Relaxed structures: IrPd2

Hydrostatic pressure was applied to IrPd2. The atoms and the lattice relaxed at each pressure.

IrPd2 (I4/mmm), relaxed in revTPSS (VASP):
{"group": "I4/mmm", "cell": {"a": 2.737, "c": 11.512}, "sites": [["Ir", "2a", 0, 0, 0], ["Pd", "4e", 0, 0, 0.3361]]}

IrPd2 (I4/mmm), at 4 GPa, relaxed in r2SCAN (VASP):
{"group": "I4/mmm", "cell": {"a": 2.742, "c": 11.541}, "sites": [["Ir", "2a", 0, 0, 0], ["Pd", "4e", 0, 0, 0.3362]]}

IrPd2 (I4/mmm), at 4 GPa, relaxed in PBEsol (VASP):
{"group": "I4/mmm", "cell": {"a": 2.72, "c": 11.461}, "sites": [["Ir", "2a", 0, 0, 0], ["Pd", "4e", 0, 0, 0.336]]}

IrPd2 (I4/mmm), at 8 GPa, relaxed in r2SCAN (VASP):
{"group": "I4/mmm", "cell": {"a": 2.729, "c": 11.479}, "sites": [["Ir", "2a", 0, 0, 0], ["Pd", "4e", 0, 0, 0.3359]]}

IrPd2 (I4/mmm), at 8 GPa, relaxed in PBEsol (VASP):
{"group": "I4/mmm", "cell": {"a": 2.709, "c": 11.401}, "sites": [["Ir", "2a", 0, 0, 0], ["Pd", "4e", 0, 0, 0.3357]]}

IrPd2 (I4/mmm), at 12 GPa, relaxed in r2SCAN (VASP):
{"group": "I4/mmm", "cell": {"a": 2.718, "c": 11.421}, "sites": [["Ir", "2a", 0, 0, 0], ["Pd", "4e", 0, 0, 0.3356]]}

IrPd2 (I4/mmm), at 12 GPa, relaxed in PBEsol (VASP):
{"group": "I4/mmm", "cell": {"a": 2.697, "c": 11.347}, "sites": [["Ir", "2a", 0, 0, 0], ["Pd", "4e", 0, 0, 0.3355]]}

IrPd2 (I4/mmm), at 12 GPa, relaxed in revTPSS (VASP):
{"group": "I4/mmm", "cell": {"a": 2.701, "c": 11.339}, "sites": [["Ir", "2a", 0, 0, 0], ["Pd", "4e", 0, 0, 0.3354]]}
